Relaxed structures: PbSO

In PbSO, every Pb atom was replaced by Ti or Sn. Each began in the structure of PbSO, and the atoms and the lattice relaxed within its symmetry.

PbSO (P21212), relaxed in r2SCAN+rVV10 (our DFT code):
{"group": "P2_12_12", "cell": {"a": 4.806, "b": 5.932, "c": 8.739}, "sites": [["O", "4c", 0.2253, 0.8355, 0.905], ["Pb", "2a", 0, 0, 0.7098], ["Pb", "2b", 0, 0.5, 0.9399], ["S", "4c", 0.1982, 0.9442, 0.3306]]}

PbSO (P21212), relaxed in rVV10 (our DFT code):
{"group": "P2_12_12", "cell": {"a": 4.868, "b": 6.07, "c": 8.92}, "sites": [["O", "4c", 0.2283, 0.8335, 0.9005], ["Pb", "2a", 0, 0, 0.7083], ["Pb", "2b", 0, 0.5, 0.9416], ["S", "4c", 0.1973, 0.9455, 0.3363]]}

PbSO (P21212), relaxed in SCAN+rVV10 (VASP):
{"group": "P2_12_12", "cell": {"a": 4.805, "b": 5.945, "c": 8.765}, "sites": [["O", "4c", 0.2272, 0.8357, 0.904], ["Pb", "2a", 0, 0, 0.7103], ["Pb", "2b", 0, 0.5, 0.9399], ["S", "4c", 0.1974, 0.946, 0.3307]]}

PbSO (P21212), relaxed in LDA (SIESTA):
{"group": "P2_12_12", "cell": {"a": 4.722, "b": 5.842, "c": 8.681}, "sites": [["O", "4c", 0.2353, 0.8303, 0.8941], ["Pb", "2a", 0, 0, 0.6954], ["Pb", "2b", 0, 0.5, 0.94], ["S", "4c", 0.2076, 0.9498, 0.3416]]}

TiSO (P21212), relaxed in r2SCAN+rVV10 (our DFT code):
{"group": "P2_12_12", "cell": {"a": 5.146, "b": 5.343, "c": 6.061}, "sites": [["O", "4c", 0.2009, 0.8124, 0.8928], ["S", "4c", 0.2221, 0.8243, 0.3442], ["Ti", "2a", 0, 0, 0.6878], ["Ti", "2b", 0, 0.5, 0.9813]]}

TiSO (P21212), relaxed in rVV10 (our DFT code):
{"group": "P2_12_12", "cell": {"a": 5.184, "b": 5.423, "c": 6.162}, "sites": [["O", "4c", 0.2022, 0.814, 0.8944], ["S", "4c", 0.2267, 0.8269, 0.347], ["Ti", "2a", 0, 0, 0.6896], ["Ti", "2b", 0, 0.5, 0.9769]]}

SnSO (P21212), relaxed in r2SCAN+rVV10 (our DFT code):
{"group": "P2_12_12", "cell": {"a": 4.723, "b": 5.677, "c": 8.385}, "sites": [["O", "4c", 0.2198, 0.8369, 0.914], ["S", "4c", 0.2023, 0.9319, 0.3192], ["Sn", "2a", 0, 0, 0.7187], ["Sn", "2b", 0, 0.5, 0.9388]]}

SnSO (P21212), relaxed in rVV10 (our DFT code):
{"group": "P2_12_12", "cell": {"a": 4.782, "b": 5.811, "c": 8.514}, "sites": [["O", "4c", 0.2228, 0.836, 0.9108], ["S", "4c", 0.2033, 0.9375, 0.3269], ["Sn", "2a", 0, 0, 0.7158], ["Sn", "2b", 0, 0.5, 0.9395]]}

SnSO (P21212), relaxed in SCAN+rVV10 (VASP):
{"group": "P2_12_12", "cell": {"a": 4.714, "b": 5.684, "c": 8.331}, "sites": [["O", "4c", 0.2201, 0.8363, 0.913], ["S", "4c", 0.2029, 0.9341, 0.3226], ["Sn", "2a", 0, 0, 0.7149], ["Sn", "2b", 0, 0.5, 0.938]]}

SnSO (P21212), relaxed in LDA (SIESTA):
{"group": "P2_12_12", "cell": {"a": 4.666, "b": 5.629, "c": 8.252}, "sites": [["O", "4c", 0.2249, 0.8342, 0.9053], ["S", "4c", 0.2112, 0.9406, 0.3356], ["Sn", "2a", 0, 0, 0.7026], ["Sn", "2b", 0, 0.5, 0.9385]]}

SnSO (P21212), held on the lattice of PbSO, relaxed in r2SCAN+rVV10 (our DFT code):
{"group": "P2_12_12", "cell": {"a": 4.795, "b": 5.952, "c": 8.735}, "sites": [["O", "4c", 0.2204, 0.8389, 0.9197], ["S", "4c", 0.1986, 0.934, 0.3018], ["Sn", "2a", 0, 0, 0.7393], ["Sn", "2b", 0, 0.5, 0.9413]]}

SnSO (P21212), held on the lattice of PbSO, relaxed in rVV10 (our DFT code):
{"group": "P2_12_12", "cell": {"a": 4.855, "b": 6.085, "c": 8.928}, "sites": [["O", "4c", 0.2226, 0.8385, 0.917], ["S", "4c", 0.1986, 0.9383, 0.3084], ["Sn", "2a", 0, 0, 0.738], ["Sn", "2b", 0, 0.5, 0.942]]}
